Relaxed structures from a DFT study of vanadium (V, which isn't a vacancy) on Y's site in Y2O3 (Ia-3)

They can include metastable forms and reference structures, such as a clean host or a free molecule. Learned potentials proposed many of the starting structures, and made any amorphous part.

A periodic cell (O96VY63, charge +1, atomic moments summing to 0.9 μB), relaxed in r2SCAN:
160
Lattice="-10.6087 -10.6087 0 -10.6087 0 -10.6087 0 -10.6087 -10.6087" pbc="T T T"
Y -21.177 -21.182 -21.198
O -12.029 -11.979 -20.169
O -14.866 -14.425 -19.836
O -17.302 -17.025 -19.72
Y -13.602 -15.917 -18.566
Y -12.897 -10.609 -18.565
Y -15.909 -13.262 -18.217
Y -10.576 -7.966 -18.238
O -9.052 -9.681 -17.552
O -17.289 -14.88 -17.412
O -14.519 -11.651 -17.407
O -16.95 -19.762 -17.291
O -14.883 -17.422 -17.288
O -11.64 -12.11 -17.291
O -19.718 -17.326 -16.97
O -14.416 -14.542 -16.953
O -12.029 -9.238 -16.962
Y -15.922 -21.195 -15.934
Y -13.26 -18.225 -15.911
Y -15.91 -15.91 -15.906
Y -18.568 -13.607 -15.916
Y -13.256 -12.921 -15.913
Y -10.569 -10.644 -15.932
Y -7.922 -8.322 -15.937
Y -10.607 -5.312 -15.915
O -14.441 -19.853 -14.895
O -17.405 -17.303 -14.877
O -12.096 -14.535 -14.865
O -9.088 -11.988 -14.864
O -14.408 -9.23 -14.872
O -9.557 -9.118 -14.581
O -11.652 -17.412 -14.531
O -16.959 -14.42 -14.535
O -14.857 -12.101 -14.53
O -11.654 -6.799 -14.541
O -14.535 -16.966 -14.416
O -19.841 -14.873 -14.421
O -9.223 -14.864 -14.435
O -11.963 -11.638 -14.436
O -6.679 -9.577 -14.427
Y -15.914 -18.568 -13.601
Y -10.605 -13.259 -13.601
Y -18.221 -15.913 -13.261
Y -12.921 -15.913 -13.261
Y -13.604 -10.604 -13.259
Y -8.294 -10.605 -13.254
Y -2.996 -10.613 -13.263
Y -12.916 -5.304 -13.261
Y -10.605 -18.567 -12.921
Y -15.915 -13.258 -12.92
Y -5.303 -13.263 -12.912
Y -10.609 -7.957 -12.928
O -11.964 -20.188 -12.086
O -9.223 -16.962 -12.087
O -14.535 -14.86 -12.106
O -6.678 -11.651 -12.1
O -17.287 -11.64 -12.095
O -11.993 -9.561 -12.103
O -9.232 -6.345 -12.101
O -11.651 -14.414 -11.991
O -9.566 -12.096 -11.987
O -14.891 -9.117 -11.978
O -4.248 -9.116 -11.992
O -6.35 -6.797 -11.986
O -11.654 -3.809 -11.981
O -20.165 -12.099 -11.941
O -12.096 -17.291 -11.657
O -6.795 -14.544 -11.652
O -9.119 -9.225 -11.662
O -17.405 -14.523 -11.645
O -14.441 -11.973 -11.627
O -3.799 -11.988 -11.65
O -12.1 -6.683 -11.649
Y -7.99 -18.23 -10.596
Y -15.91 -15.916 -10.615
Y -10.615 -15.902 -10.608
Y -13.26 -13.602 -10.611
Y -18.53 -12.895 -10.584
Y -7.954 -12.915 -10.607
Y -15.922 -10.632 -10.588
Y -10.613 -10.604 -10.605
Y -5.3 -10.609 -10.606
Y -13.273 -8.296 -10.607
Y -2.647 -8.297 -10.609
Y -7.959 -7.611 -10.606
Y -15.912 -5.319 -10.6
Y -10.607 -5.297 -10.607
Y -13.249 -2.991 -10.598
O -9.112 -14.535 -9.564
O -12.11 -11.982 -9.566
O -6.793 -9.228 -9.569
O -3.807 -6.676 -9.569
O -9.109 -3.891 -9.552
O -14.43 -6.692 -9.55
O -17.675 -9.418 -9.287
O -9.574 -17.397 -9.241
O -14.882 -14.405 -9.234
O -16.947 -12.067 -9.233
O -6.342 -12.103 -9.229
O -11.672 -9.115 -9.226
O -1.031 -9.107 -9.23
O -9.565 -6.785 -9.227
O -11.992 -14.86 -9.119
O -9.231 -11.65 -9.116
O -14.579 -9.561 -9.111
O -3.911 -9.567 -9.114
O -6.68 -6.337 -9.11
O -11.971 -4.244 -9.094
O -9.051 -0.927 -8.97
Y -10.61 -13.257 -8.299
Y -5.3 -7.956 -8.305
Y -10.575 -2.642 -8.283
Y -15.931 -7.981 -8.249
Y -8.299 -15.916 -7.958
V -18.285 -10.607 -7.955
Y -12.933 -10.609 -7.957
Y -7.609 -10.609 -7.957
Y -8.299 -5.302 -7.955
Y -2.993 -5.301 -7.955
Y -5.322 -2.628 -7.665
Y -10.61 -7.96 -7.614
O -14.579 -11.657 -6.802
O -9.232 -9.567 -6.797
O -11.992 -6.358 -6.794
O -1.363 -6.365 -6.819
O -6.693 -4.193 -6.802
O -9.565 -14.432 -6.686
O -11.672 -12.102 -6.687
O -6.342 -9.115 -6.685
O -4.257 -6.792 -6.685
O -9.574 -3.821 -6.672
O -7.067 -1.191 -6.627
O -3.821 -3.917 -6.364
O -6.793 -11.989 -6.344
O -12.11 -9.236 -6.347
O -9.112 -6.682 -6.348
Y -13.273 -12.921 -5.306
Y -10.613 -10.614 -5.308
Y -5.3 -10.608 -5.307
Y -7.954 -8.303 -5.306
Y -2.64 -7.618 -5.314
Y -10.616 -5.316 -5.305
Y -5.303 -5.289 -5.313
Y -7.99 -2.987 -5.318
O -9.119 -11.993 -4.251
O -6.795 -6.673 -4.261
O -1.491 -3.926 -4.264
O -9.566 -9.121 -3.926
O -6.36 -3.783 -3.944
O -4.283 -1.492 -3.935
O -11.992 -11.656 -3.81
O -6.678 -9.566 -3.814
O -3.924 -6.34 -3.823
Y -10.609 -13.26 -2.985
Y -5.303 -7.954 -3.001
Y -8.294 -10.613 -2.659
Y -7.611 -5.304 -2.652
O -3.924 -4.269 -1.481
O -6.36 -6.825 -1.36
O -9.088 -9.229 -1.05

A periodic cell (O96VY63, charge +3, atomic moments summing to 0.8 μB), relaxed in r2SCAN:
160
Lattice="-10.6087 -10.6087 0 -10.6087 0 -10.6087 0 -10.6087 -10.6087" pbc="T T T"
O -11.982 -11.983 -20.158
O -14.865 -14.437 -19.835
O -17.309 -17.092 -19.715
Y -13.607 -15.927 -18.562
Y -12.897 -10.608 -18.567
V -18.418 -21.125 -18.489
Y -10.64 -7.895 -18.251
Y -15.91 -13.262 -18.226
O -9.064 -9.673 -17.591
O -17.286 -14.888 -17.42
O -14.511 -11.657 -17.417
O -17.033 -19.744 -17.273
O -14.884 -17.441 -17.278
O -11.627 -12.099 -17.287
O -19.744 -17.338 -16.975
O -14.414 -14.55 -16.955
O -12.016 -9.227 -16.967
Y -15.883 -21.138 -15.905
Y -13.247 -18.221 -15.908
Y -15.905 -15.903 -15.909
Y -18.568 -13.601 -15.922
Y -13.261 -12.935 -15.922
Y -10.63 -10.646 -15.869
Y -7.922 -8.26 -15.874
O -14.437 -19.843 -14.891
O -17.403 -17.291 -14.865
O -12.088 -14.536 -14.864
O -9.062 -11.976 -14.901
O -14.403 -9.232 -14.88
O -9.558 -9.118 -14.588
O -11.649 -17.411 -14.527
O -16.96 -14.422 -14.545
O -14.844 -12.106 -14.541
O -11.655 -6.796 -14.542
O -14.533 -16.96 -14.414
O -19.846 -14.868 -14.421
O -9.213 -14.868 -14.433
O -11.956 -11.65 -14.426
O -6.671 -9.561 -14.416
Y -15.902 -18.552 -13.581
Y -10.599 -13.272 -13.592
Y -18.236 -15.917 -13.273
Y -12.921 -15.91 -13.261
Y -13.588 -10.596 -13.283
Y -3 -10.614 -13.253
Y -12.918 -5.304 -13.252
Y -8.283 -10.605 -13.242
Y -10.606 -18.553 -12.932
Y -15.904 -13.265 -12.948
Y -5.301 -13.263 -12.899
Y -10.61 -7.955 -12.925
O -11.961 -20.18 -12.092
O -9.216 -16.963 -12.083
O -14.539 -14.853 -12.098
O -6.671 -11.652 -12.095
O -17.287 -11.645 -12.104
O -11.99 -9.561 -12.108
O -9.235 -6.343 -12.099
O -11.65 -14.405 -11.991
O -9.558 -12.097 -11.998
O -14.885 -9.126 -11.987
O -4.24 -9.109 -11.988
O -6.352 -6.791 -11.982
O -11.652 -3.808 -11.973
O -20.174 -12.098 -11.932
O -12.092 -17.287 -11.658
O -17.42 -14.535 -11.677
O -14.423 -11.965 -11.656
O -9.115 -9.224 -11.666
O -6.789 -14.552 -11.641
O -3.788 -11.984 -11.641
O -12.099 -6.684 -11.644
Y -18.559 -12.973 -10.687
Y -15.852 -10.627 -10.671
Y -10.619 -21.161 -10.646
Y -8.014 -18.201 -10.624
Y -10.619 -15.888 -10.611
Y -13.244 -13.585 -10.624
Y -7.951 -12.917 -10.601
Y -10.606 -10.606 -10.609
Y -5.3 -10.606 -10.596
Y -13.258 -8.294 -10.605
Y -2.656 -8.282 -10.609
Y -7.961 -7.613 -10.603
Y -15.905 -5.327 -10.594
Y -10.613 -5.31 -10.61
Y -5.314 -5.316 -10.624
Y -13.252 -2.993 -10.598
O -9.112 -14.539 -9.56
O -12.108 -11.978 -9.567
O -6.79 -9.223 -9.567
O -3.808 -6.654 -9.57
O -14.434 -6.709 -9.538
O -9.125 -3.868 -9.549
O -16.724 -12.4 -9.423
O -9.584 -17.39 -9.248
O -14.903 -14.367 -9.234
O -6.34 -12.099 -9.229
O -17.632 -9.609 -9.213
O -11.675 -9.117 -9.226
O -1.022 -9.11 -9.236
O -9.56 -6.778 -9.224
O -12.009 -14.856 -9.126
O -9.232 -11.653 -9.118
O -14.592 -9.582 -9.124
O -3.903 -9.553 -9.111
O -6.677 -6.327 -9.108
O -11.978 -4.254 -9.082
O -8.896 -0.902 -8.896
Y -10.608 -13.254 -8.296
Y -5.305 -7.956 -8.298
Y -10.619 -2.699 -8.263
Y -15.907 -7.985 -8.224
Y -8.296 -15.916 -7.956
Y -12.926 -10.61 -7.956
Y -7.611 -10.609 -7.958
Y -8.294 -5.308 -7.954
Y -2.989 -5.309 -7.949
Y -10.607 -7.963 -7.615
Y -5.252 -2.687 -7.571
O -7.042 -1.143 -6.85
O -14.582 -11.645 -6.775
O -9.232 -9.567 -6.796
O -11.991 -6.36 -6.79
O -1.382 -6.34 -6.819
O -6.691 -4.184 -6.77
O -9.564 -14.438 -6.687
O -11.676 -12.101 -6.683
O -6.341 -9.116 -6.685
O -4.256 -6.789 -6.682
O -9.576 -3.836 -6.667
O -9.105 -6.681 -6.352
O -6.791 -11.992 -6.348
O -12.112 -9.236 -6.347
O -3.804 -3.925 -6.349
Y -13.258 -12.908 -5.284
Y -10.61 -10.607 -5.308
Y -5.299 -10.613 -5.321
Y -7.953 -8.304 -5.313
Y -2.649 -7.614 -5.3
Y -10.619 -5.332 -5.303
Y -5.3 -5.312 -5.289
Y -0.002 -5.293 -5.293
Y -8.014 -3.037 -5.285
O -6.793 -6.677 -4.256
O -1.494 -3.919 -4.253
O -9.123 -11.993 -4.248
O -9.562 -9.117 -3.92
O -6.356 -3.785 -3.934
O -4.3 -1.471 -3.934
O -11.996 -11.649 -3.802
O -6.673 -9.57 -3.817
O -3.923 -6.345 -3.814
Y -10.618 -13.259 -2.988
Y -5.306 -7.958 -3.009
Y -8.29 -10.608 -2.68
Y -7.596 -5.306 -2.643
O -3.922 -4.273 -1.468
O -6.361 -6.838 -1.358
O -9.075 -9.237 -1.031

A periodic cell (O96VY63, charge +2), relaxed in r2SCAN:
160
Lattice="-10.6087 -10.6087 0 -10.6087 0 -10.6087 0 -10.6087 -10.6087" pbc="T T T"
O -11.999 -11.983 -20.162
O -14.866 -14.429 -19.837
O -17.305 -17.059 -19.719
Y -13.606 -15.92 -18.562
Y -12.893 -10.607 -18.565
Y -15.908 -13.258 -18.223
Y -10.626 -7.904 -18.248
O -9.029 -9.686 -17.6
O -17.284 -14.884 -17.415
O -14.512 -11.652 -17.411
O -14.873 -17.419 -17.284
O -11.627 -12.099 -17.286
O -16.962 -19.693 -17.234
O -19.733 -17.341 -16.974
O -14.415 -14.54 -16.952
O -12.009 -9.229 -16.966
Y -15.897 -21.15 -15.922
Y -13.251 -18.222 -15.911
Y -15.904 -15.903 -15.906
Y -18.565 -13.604 -15.915
Y -13.26 -12.926 -15.916
Y -10.622 -10.647 -15.872
Y -7.904 -8.27 -15.886
O -14.435 -19.847 -14.892
O -17.402 -17.289 -14.862
O -12.09 -14.533 -14.865
O -9.077 -11.977 -14.885
O -14.404 -9.228 -14.877
O -9.557 -9.116 -14.59
O -11.647 -17.412 -14.531
O -16.956 -14.421 -14.54
O -14.848 -12.103 -14.536
O -11.656 -6.795 -14.539
O -14.529 -16.963 -14.416
O -19.843 -14.869 -14.418
O -9.213 -14.859 -14.438
O -11.961 -11.641 -14.425
O -6.673 -9.567 -14.408
Y -15.902 -18.557 -13.586
Y -10.602 -13.268 -13.593
Y -18.228 -15.91 -13.26
Y -12.915 -15.912 -13.26
Y -13.608 -10.596 -13.26
Y -2.999 -10.618 -13.264
Y -12.921 -5.301 -13.259
Y -8.289 -10.602 -13.242
Y -10.602 -18.556 -12.93
Y -15.901 -13.265 -12.936
Y -5.305 -13.26 -12.908
Y -10.613 -7.954 -12.924
O -11.959 -20.186 -12.094
O -9.212 -16.964 -12.086
O -14.53 -14.863 -12.106
O -17.28 -11.643 -12.125
O -6.675 -11.65 -12.095
O -11.994 -9.559 -12.107
O -9.235 -6.342 -12.1
O -11.646 -14.413 -11.992
O -9.562 -12.097 -11.993
O -14.898 -9.128 -11.979
O -4.239 -9.113 -11.99
O -6.348 -6.795 -11.983
O -11.656 -3.807 -11.977
O -20.164 -12.093 -11.924
O -12.089 -17.292 -11.657
O -17.403 -14.537 -11.663
O -9.12 -9.221 -11.663
O -6.792 -14.546 -11.649
O -14.424 -11.978 -11.641
O -3.793 -11.985 -11.646
O -12.101 -6.681 -11.646
Y -10.612 -21.171 -10.644
Y -8.006 -18.207 -10.61
Y -15.902 -15.919 -10.614
Y -10.612 -15.89 -10.612
Y -13.251 -13.603 -10.61
Y -18.497 -12.941 -10.629
Y -7.953 -12.914 -10.602
Y -15.893 -10.682 -10.602
Y -10.614 -10.605 -10.607
Y -5.298 -10.606 -10.6
Y -13.279 -8.296 -10.609
Y -2.65 -8.291 -10.608
Y -7.956 -7.608 -10.605
Y -15.909 -5.322 -10.599
Y -10.607 -5.301 -10.613
Y -13.255 -2.992 -10.603
O -9.103 -14.537 -9.559
O -12.111 -11.98 -9.563
O -6.79 -9.224 -9.569
O -3.806 -6.682 -9.571
O -14.432 -6.695 -9.544
O -9.122 -3.864 -9.543
O -16.877 -12.202 -9.348
O -9.579 -17.388 -9.244
O -14.853 -14.427 -9.234
O -6.341 -12.099 -9.229
O -17.7 -9.501 -9.186
O -11.678 -9.115 -9.228
O -1.019 -9.111 -9.232
O -9.561 -6.776 -9.228
O -11.98 -14.864 -9.121
O -9.232 -11.65 -9.118
O -14.596 -9.567 -9.111
O -3.903 -9.566 -9.112
O -6.675 -6.33 -9.105
O -11.978 -4.251 -9.09
O -8.992 -0.89 -8.89
Y -10.608 -13.255 -8.295
Y -5.299 -7.957 -8.3
Y -10.618 -2.693 -8.27
Y -15.914 -7.972 -8.223
Y -8.294 -15.914 -7.953
Y -12.933 -10.608 -7.957
Y -7.61 -10.607 -7.957
Y -8.293 -5.299 -7.958
Y -2.995 -5.299 -7.961
V -18.42 -10.573 -7.928
Y -5.296 -2.642 -7.697
Y -10.608 -7.96 -7.618
O -14.596 -11.647 -6.8
O -9.233 -9.565 -6.798
O -11.988 -6.354 -6.792
O -1.37 -6.351 -6.815
O -6.696 -4.156 -6.801
O -9.56 -14.436 -6.684
O -11.679 -12.1 -6.685
O -6.341 -9.117 -6.686
O -4.258 -6.788 -6.684
O -9.58 -3.826 -6.668
O -7.094 -1.109 -6.745
O -9.105 -6.676 -6.355
O -3.816 -3.915 -6.367
O -6.79 -11.991 -6.346
O -12.111 -9.235 -6.349
Y -13.278 -12.918 -5.304
Y -10.613 -10.61 -5.307
Y -5.299 -10.609 -5.313
Y -7.952 -8.3 -5.312
Y -2.648 -7.61 -5.305
Y -10.614 -5.324 -5.303
Y -5.299 -5.284 -5.315
Y -0.001 -5.299 -5.296
Y -8.007 -3.008 -5.304
O -6.792 -6.668 -4.265
O -1.493 -3.92 -4.26
O -9.121 -11.993 -4.249
O -9.562 -9.116 -3.923
O -6.363 -3.774 -3.946
O -4.295 -1.475 -3.938
O -11.995 -11.653 -3.806
O -6.676 -9.562 -3.821
O -3.927 -6.336 -3.824
Y -10.611 -13.256 -2.983
Y -5.305 -7.955 -3.005
Y -8.289 -10.612 -2.671
Y -7.598 -5.302 -2.653
O -3.926 -4.267 -1.476
O -6.363 -6.83 -1.359
O -9.077 -9.233 -1.032

A periodic cell (O96VY63, charge -1, atomic moments summing to 2.7 μB), relaxed in r2SCAN:
160
Lattice="-10.6087 -10.6087 0 -10.6087 0 -10.6087 0 -10.6087 -10.6087" pbc="T T T"
Y -21.168 -21.203 -21.177
O -12.081 -11.982 -20.172
O -14.864 -14.417 -19.839
O -17.293 -16.948 -19.722
Y -13.604 -15.918 -18.568
Y -12.906 -10.61 -18.565
Y -15.907 -13.263 -18.219
Y -10.563 -7.988 -18.225
O -17.29 -14.865 -17.407
O -14.533 -11.649 -17.407
O -9.188 -9.587 -17.424
O -16.944 -19.758 -17.32
O -14.876 -17.411 -17.296
O -11.654 -12.109 -17.293
O -19.708 -17.295 -16.961
O -14.419 -14.535 -16.956
O -12.081 -9.237 -16.957
Y -10.561 -10.625 -15.95
Y -7.94 -8.344 -15.963
Y -13.27 -18.226 -15.916
Y -21.209 -15.922 -15.919
Y -15.915 -15.922 -15.917
Y -10.61 -15.915 -15.908
Y -18.56 -13.609 -15.909
Y -13.256 -12.912 -15.912
Y -15.908 -10.609 -15.91
O -14.421 -19.842 -14.872
O -17.405 -17.299 -14.878
O -12.107 -14.536 -14.869
O -9.118 -12 -14.85
O -14.415 -9.231 -14.874
O -11.66 -17.411 -14.536
O -16.95 -14.42 -14.532
O -14.872 -12.102 -14.533
O -9.559 -9.125 -14.543
O -11.643 -6.8 -14.536
O -14.536 -16.956 -14.42
O -19.833 -14.872 -14.42
O -9.239 -14.878 -14.412
O -11.983 -11.652 -14.425
O -6.683 -9.574 -14.428
Y -15.918 -18.575 -13.618
Y -10.612 -13.261 -13.603
Y -18.212 -15.913 -13.26
Y -12.918 -15.914 -13.259
Y -13.604 -10.611 -13.256
Y -8.299 -10.612 -13.267
Y -2.995 -10.608 -13.266
Y -12.908 -5.305 -13.26
Y -10.612 -18.568 -12.917
Y -15.918 -13.253 -12.903
Y -5.297 -13.262 -12.92
Y -10.598 -7.961 -12.923
O -11.983 -20.176 -12.094
O -9.238 -16.954 -12.104
O -14.536 -14.871 -12.101
O -6.679 -11.653 -12.101
O -17.291 -11.643 -12.094
O -11.979 -9.567 -12.102
O -9.224 -6.348 -12.101
O -11.661 -14.417 -11.983
O -20.167 -12.093 -11.978
O -9.565 -12.104 -11.98
O -14.862 -9.11 -11.985
O -4.264 -9.118 -11.988
O -6.342 -6.799 -11.989
O -11.643 -3.81 -11.985
O -12.107 -17.292 -11.65
O -9.108 -9.232 -11.652
O -12.089 -6.682 -11.653
O -17.404 -14.528 -11.642
O -6.794 -14.536 -11.649
O -14.421 -11.985 -11.647
O -3.806 -11.988 -11.646
Y -7.958 -18.234 -10.592
Y -10.611 -15.913 -10.612
Y -13.271 -13.602 -10.602
Y -18.548 -12.873 -10.556
Y -7.954 -12.918 -10.611
Y -15.943 -10.596 -10.569
Y -10.605 -10.607 -10.609
Y -5.299 -10.611 -10.611
Y -13.259 -8.299 -10.609
Y -2.648 -8.308 -10.609
Y -7.951 -7.611 -10.612
Y -15.909 -5.311 -10.606
Y -10.599 -5.297 -10.602
Y -5.306 -5.297 -10.603
Y -13.245 -2.994 -10.601
O -9.117 -14.531 -9.567
O -12.097 -11.985 -9.566
O -17.428 -9.222 -9.587
O -6.795 -9.233 -9.566
O -14.419 -6.684 -9.568
O -3.81 -6.684 -9.565
O -9.098 -3.925 -9.559
O -9.571 -17.394 -9.232
O -14.878 -14.417 -9.225
O -16.94 -12.064 -9.206
O -6.344 -12.104 -9.229
O -11.643 -9.116 -9.23
O -1.045 -9.109 -9.227
O -9.562 -6.802 -9.23
O -11.989 -14.867 -9.112
O -9.225 -11.651 -9.114
O -14.523 -9.561 -9.114
O -3.924 -9.571 -9.113
O -6.682 -6.354 -9.114
O -11.975 -4.255 -9.111
O -9.191 -1.027 -9.098
Y -10.609 -13.262 -8.303
Y -15.946 -7.993 -8.303
Y -5.299 -7.957 -8.303
Y -10.564 -2.623 -8.296
Y -8.3 -15.914 -7.959
V -18.191 -10.577 -7.978
Y -12.914 -10.609 -7.956
Y -7.607 -10.61 -7.956
Y -8.3 -5.306 -7.952
Y -2.998 -5.301 -7.952
Y -10.608 -7.957 -7.609
Y -5.343 -2.612 -7.608
O -14.522 -11.657 -6.799
O -9.226 -9.569 -6.799
O -11.988 -6.352 -6.799
O -1.367 -6.356 -6.802
O -6.685 -4.274 -6.799
O -9.562 -14.418 -6.683
O -11.643 -12.102 -6.683
O -6.344 -9.117 -6.683
O -4.256 -6.804 -6.682
O -9.57 -3.824 -6.679
O -6.795 -11.987 -6.346
O -12.097 -9.233 -6.346
O -9.117 -6.689 -6.344
O -3.811 -3.926 -6.343
O -6.805 -1.402 -6.307
Y -13.262 -12.92 -5.304
Y -10.606 -10.611 -5.302
Y -7.954 -8.302 -5.3
Y -2.636 -7.617 -5.31
Y -5.301 -5.3 -5.307
Y -7.955 -2.987 -5.316
Y -5.338 -0.017 -5.347
O -9.109 -11.988 -4.261
O -6.794 -6.686 -4.261
O -1.481 -3.928 -4.26
O -9.565 -9.115 -3.931
O -6.346 -3.818 -3.923
O -4.253 -1.5 -3.926
O -11.978 -11.653 -3.81
O -6.678 -9.567 -3.812
O -3.918 -6.35 -3.812
Y -10.598 -13.258 -2.988
Y -5.297 -7.957 -2.992
Y -7.615 -5.306 -2.65
Y -8.299 -10.609 -2.645
O -3.918 -4.261 -1.491
O -6.347 -6.798 -1.377
O -9.116 -9.221 -1.061

A periodic cell (O96VY63, charge -1, atomic moments summing to 2.7 μB), relaxed in r2SCAN:
160
Lattice="-10.6087 -10.6087 0 -10.6087 0 -10.6087 0 -10.6087 -10.6087" pbc="T T T"
Y -21.168 -21.2 -21.179
O -12.079 -11.98 -20.174
O -14.863 -14.414 -19.84
O -17.293 -16.944 -19.722
Y -13.606 -15.917 -18.57
Y -12.904 -10.609 -18.566
Y -15.907 -13.262 -18.22
Y -10.561 -7.988 -18.224
O -17.292 -14.863 -17.408
O -14.531 -11.648 -17.409
O -9.188 -9.585 -17.424
O -16.937 -19.76 -17.315
O -14.878 -17.41 -17.299
O -11.653 -12.11 -17.295
O -19.706 -17.294 -16.96
O -14.42 -14.534 -16.956
O -12.08 -9.237 -16.957
Y -10.558 -10.626 -15.954
Y -7.938 -8.346 -15.965
Y -13.272 -18.226 -15.921
Y -21.208 -15.922 -15.919
Y -15.917 -15.922 -15.92
Y -10.61 -15.915 -15.91
Y -18.56 -13.607 -15.909
Y -13.255 -12.911 -15.913
Y -15.907 -10.609 -15.912
O -14.419 -19.843 -14.873
O -17.406 -17.3 -14.879
O -12.106 -14.536 -14.871
O -9.115 -11.999 -14.852
O -14.416 -9.23 -14.876
O -11.662 -17.411 -14.539
O -16.95 -14.42 -14.532
O -14.871 -12.101 -14.534
O -9.558 -9.126 -14.545
O -11.644 -6.799 -14.536
O -14.536 -16.957 -14.424
O -19.834 -14.87 -14.42
O -9.237 -14.874 -14.418
O -11.982 -11.651 -14.427
O -6.681 -9.576 -14.427
Y -15.917 -18.575 -13.619
Y -10.611 -13.26 -13.604
Y -18.213 -15.913 -13.262
Y -12.918 -15.913 -13.262
Y -13.603 -10.609 -13.257
Y -8.298 -10.611 -13.268
Y -2.994 -10.609 -13.265
Y -12.91 -5.305 -13.261
Y -10.611 -18.566 -12.92
Y -15.917 -13.252 -12.903
Y -5.3 -13.26 -12.921
Y -10.598 -7.96 -12.925
O -11.982 -20.175 -12.096
O -9.238 -16.949 -12.109
O -14.536 -14.871 -12.099
O -17.29 -11.643 -12.095
O -6.679 -11.65 -12.099
O -11.978 -9.565 -12.102
O -9.225 -6.347 -12.102
O -11.661 -14.415 -11.984
O -20.168 -12.092 -11.978
O -9.564 -12.104 -11.981
O -14.861 -9.109 -11.988
O -4.262 -9.116 -11.989
O -6.341 -6.798 -11.991
O -11.643 -3.81 -11.986
O -12.106 -17.291 -11.652
O -6.794 -14.533 -11.652
O -9.108 -9.231 -11.654
O -12.09 -6.682 -11.653
O -17.406 -14.527 -11.643
O -14.419 -11.984 -11.65
O -3.807 -11.987 -11.647
Y -7.954 -18.23 -10.596
Y -10.61 -15.911 -10.613
Y -13.271 -13.599 -10.603
Y -18.548 -12.873 -10.559
Y -7.953 -12.917 -10.611
Y -15.945 -10.593 -10.568
Y -10.604 -10.607 -10.61
Y -5.298 -10.608 -10.611
Y -13.261 -8.299 -10.608
Y -2.646 -8.306 -10.61
Y -7.951 -7.61 -10.613
Y -15.909 -5.309 -10.606
Y -10.601 -5.296 -10.603
Y -5.308 -5.297 -10.604
Y -13.244 -2.992 -10.602
O -9.116 -14.53 -9.568
O -12.095 -11.984 -9.566
O -17.416 -9.211 -9.605
O -6.794 -9.231 -9.567
O -14.418 -6.683 -9.571
O -3.81 -6.683 -9.567
O -9.098 -3.922 -9.562
O -9.57 -17.394 -9.233
O -14.877 -14.417 -9.225
O -16.941 -12.069 -9.203
O -6.343 -12.101 -9.23
O -11.642 -9.116 -9.23
O -1.043 -9.107 -9.227
O -9.561 -6.8 -9.231
O -11.988 -14.866 -9.114
O -9.224 -11.65 -9.114
O -14.521 -9.563 -9.114
O -3.922 -9.569 -9.113
O -6.682 -6.354 -9.114
O -11.974 -4.253 -9.11
O -9.185 -1.021 -9.099
Y -10.607 -13.261 -8.303
Y -15.95 -7.997 -8.307
Y -5.297 -7.956 -8.303
Y -10.561 -2.62 -8.298
Y -8.3 -15.913 -7.959
Y -12.913 -10.609 -7.957
Y -7.606 -10.609 -7.957
Y -8.3 -5.304 -7.955
Y -2.995 -5.302 -7.953
V -18.188 -10.639 -7.938
Y -10.608 -7.956 -7.61
Y -5.335 -2.616 -7.61
O -14.521 -11.657 -6.798
O -9.224 -9.567 -6.8
O -11.988 -6.351 -6.801
O -1.365 -6.356 -6.803
O -6.683 -4.269 -6.801
O -9.562 -14.417 -6.682
O -11.642 -12.101 -6.683
O -6.343 -9.115 -6.684
O -4.255 -6.803 -6.683
O -9.571 -3.825 -6.681
O -6.795 -11.986 -6.347
O -12.095 -9.234 -6.347
O -9.116 -6.687 -6.346
O -3.809 -3.926 -6.345
O -6.818 -1.386 -6.326
Y -13.259 -12.919 -5.305
Y -10.604 -10.611 -5.304
Y -7.953 -8.3 -5.302
Y -2.635 -7.617 -5.311
Y -5.3 -5.299 -5.308
Y -7.957 -2.984 -5.323
Y -5.332 -0.013 -5.344
O -9.107 -11.986 -4.259
O -6.794 -6.683 -4.264
O -1.481 -3.928 -4.26
O -9.564 -9.114 -3.933
O -6.347 -3.812 -3.928
O -4.253 -1.5 -3.927
O -11.978 -11.652 -3.811
O -6.679 -9.567 -3.814
O -3.919 -6.35 -3.813
Y -10.598 -13.257 -2.989
Y -5.3 -7.957 -2.993
Y -7.615 -5.303 -2.654
Y -8.298 -10.606 -2.644
O -3.92 -4.258 -1.493
O -6.346 -6.792 -1.381
O -9.117 -9.217 -1.062
